NbV4Pd5 (P4/mmm)

This crystal was built from NbV4Rh5 (P4/mmm) by replacing Rh by Pd.

VASP relaxed the cell in r2SCAN, with PBE PAW potentials (V_sv, Nb_sv, Pd), a 500 eV cutoff, Gaussian smearing of 0.1 eV. A copy was also relaxed with PBEsol (Quantum ESPRESSO), the machine-learned potential PET-OMat-S and BEEF-vdW (VASP).

Computing times, on virtual CPUs of a shared Intel Xeon server
Method | k-points | One run
r2SCAN (VASP) | 12×12×2 | not given
PBEsol (Quantum ESPRESSO) | 12×12×2 | 3.5 min on 8 CPUs
BEEF-vdW (VASP) | 12×12×2 | not given
PET-OMat-S | n/a | under 1 s on 1 CPU
One run is the wall time to compute the 10-atom cell from scratch, at fixed geometry with those k-points, plus any analysis of its bands, orbitals and charges, which differs between methods.

BEEF-vdW is a GGA with nonlocal correlation for dispersion forces, fitted with surface chemistry in mind. The density of states is a broadened average over interpolated bands, and can be 20% or more from the value at the Fermi level itself.

data_NbV4Pd5
_symmetry_space_group_name_H-M 'P4/mmm'
_symmetry_Int_Tables_number 123
_cell_length_a 2.697
_cell_length_b 2.697
_cell_length_c 19.75
_cell_angle_alpha 90
_cell_angle_beta 90
_cell_angle_gamma 90
loop_
_atom_site_label
_atom_site_fract_x
_atom_site_fract_y
_atom_site_fract_z
V1 0 0 0.2053
V2 0 0 0.4018
Nb1 0 0 0
Pd1 0.5 0.5 0.5
Pd2 0.5 0.5 0.109
Pd3 0.5 0.5 0.3037

Property | r2SCAN | PBEsol | PET-OMat-S | BEEF-vdW
Formation energy (eV/atom) | −0.206 | −0.231 | −0.205 | −0.145
Volume per atom (Å³) | 14.37 | 14.06 | 14.65 | 14.82
Bulk modulus (GPa) | n/a | n/a | 185 | n/a
Density of states at E_F (states/eV per atom) | 0.92 | 0.96 | n/a | 1.08

It has no band gap in r2SCAN, and the states at the Fermi level are mainly V d and Pd d.

At 0 K, PET-OMat-S finds no imaginary vibration at the zone centre.